Li4EuPt (Pmma)

The starting structure is that of SrIrIn4 (Pmma), with Sr replaced by Eu, Ir replaced by Pt, and In replaced by Li.

Method
VASP relaxed the atoms and the lattice in PBE+U, with PBE PAW potentials (Li_sv, Eu, Pt), a 520 eV cutoff, Gaussian smearing of 0.1 eV, U = 6 eV on Eu f and 6×4×2 k-points along the computed cell's own vectors. The spins are collinear and spin–orbit coupling is left out, so no moment has an orbital part. An atom's moment is the part within a sphere round it, so the atoms' moments needn't add up to the cell's. In a test, a search of spin orders like the one below ended with antiparallel spins for three in four known antiferromagnets, and with parallel ones for seven in eight ferromagnets.

Computing times, on virtual CPUs of a shared Intel Xeon server
Method | k-points | Work | Runs | Total CPU time
PBE+U (VASP) | 6×4×2 | 1 cell of 24 atoms, relaxed | 9 | 31 h
A total includes any relaxation, mostly from another method's geometry, and further runs for band edges, spin states, other properties or references, whose cells and meshes can differ.

A machine-learned potential finds that the relaxed structure, once disturbed, distorts and gains about 9 meV per atom or more. The atoms moved far, or the cell changed much in shape, as it relaxed. So its bonds may not be those of the starting structure. The PBE+U formation energy is against the pure elements, each relaxed by the same method, and has no fitted corrections. In a test on known compounds, such values lay typically 0.05 eV per atom from measured enthalpies, and over 0.18 in one case of ten. It doesn't show whether the crystal is stable against other compounds.

Results
Property | Method and value
Net spin moment of the 24-atom cell | PBE+U gives 0.00 μB
Formation energy | PBE+U gives −0.297 eV/atom
Volume | PBE+U gives 20.73 Å³ per atom

In PBE+U the state given has antiparallel spins that cancel, and no gap or one of under 0.1 eV. Its spins started with sizes of 7 μB on Eu. The cell was doubled to hold this order. The crystal was first relaxed from a start with parallel spins, and two other patterns of signs were then tried at that geometry. The lower lay 3 meV per atom of Eu below the first state, so it was relaxed in its turn and is the one given. The first had parallel spins, with a net moment of 29.15 μB for this cell. So small a difference leaves the true order open. The relaxation kept the symmetry of the atoms and their starting spins. Any distortions of under 0.02 Å were then averaged out.

Structure
The crystal is orthorhombic (Pmma). Its 24-atom cell in fractional coordinates:
a, b, c = 4.725, 6.623, 15.899 Å; α, β, γ = 90°, 90°, 90°
Li 0.5 0.5635 0.6494
Li 0.5 0.75 0.0022
Li 0.5 0.0635 0.8506
Li 0.5 0.4365 0.8506
Li 0.5 0.25 0.4978
Li 0 0.5 0
Li 0 0 0
Li 0.5 0.9365 0.6494
Li 0.5 0.5635 0.1494
Li 0.5 0.75 0.5022
Li 0.5 0.0635 0.3506
Li 0.5 0.4365 0.3506
Li 0.5 0.25 0.9978
Li 0 0.5 0.5
Li 0 0 0.5
Li 0.5 0.9365 0.1494
Eu 0 0.25 0.6905
Eu 0 0.75 0.8095
Eu 0 0.25 0.1905
Eu 0 0.75 0.3095
Pt 0 0.75 0.623
Pt 0 0.25 0.877
Pt 0 0.75 0.123
Pt 0 0.25 0.377

Spin moments in μB, in the same order of atoms:
PBE+U: 0.00 0.00 0.00 0.00 0.00 0.00 0.00 0.00 0.00 0.00 0.00 0.00 0.00 0.00 0.00 0.00 6.78 6.78 −6.78 −6.78 −0.02 −0.02 0.02 0.02